Crystal record: OsCo5Ga6 (Immm)

This crystal was modelled from FeCo5Ga6 (Immm) by replacing Fe by Os.

Method
We optimised the atoms and lattice with plane-wave r2SCAN in VASP, keeping the symmetry. We then ran SOGGA (VASP) on the result. For comparison we relaxed it with PBEsol (GPAW) and the machine-learned potential PET-OMat-S.

Computing times, on virtual CPUs of a shared Intel Xeon server
Method | k-points | One run
r2SCAN (VASP) | 9×9×9 | not given
r2SCAN (GPAW) | 9×9×9 | 17 min on 8 CPUs
PBEsol (GPAW) | 9×9×9 | 4 min on 8 CPUs
SOGGA (VASP) | 9×9×9 | not given
PET-OMat-S | n/a | under 1 s on 1 CPU
One run is the wall time to compute the 12-atom cell from scratch, at fixed geometry with those k-points, plus any analysis of its bands, orbitals and charges, which differs between methods.

The properties listed below are for a state with no moment on Co. SOGGA is a GGA for solids, which keeps the gradient expansion to second order. The density of states is a broadened average over interpolated bands, and can be 20% or more from the value at the Fermi level itself.

Structure
The crystal is orthorhombic, Immm (No. 71), with a = 4.073 Å, b = 5.777 Å, c = 12.209 Å. Its sites are Os 2a (0, 0, 0); Co 2d (0, 1/2, 0), 4i (0, 0, 0.3316), 4j (1/2, 0, 0.1685); Ga 4h (0, 0.239, 1/2), 8l (0, 0.255, 0.1698).

Properties
Formation energy (eV/atom): r2SCAN gives −0.167, PBEsol gives −0.255, PET-OMat-S gives −0.208
Volume per atom (Å³): r2SCAN gives 11.97, PBEsol gives 12.05, PET-OMat-S gives 12.42
Bulk modulus (GPa): PET-OMat-S gives 178
Density of states within 0.4 eV of E_F (states/eV per atom): r2SCAN gives 0.40, PBEsol gives 0.49, SOGGA gives 0.49

It has no band gap in r2SCAN, and the states at the Fermi level are mainly Co d.

Stability
At 0 K, PET-OMat-S finds no imaginary vibration in a supercell of 48 atoms.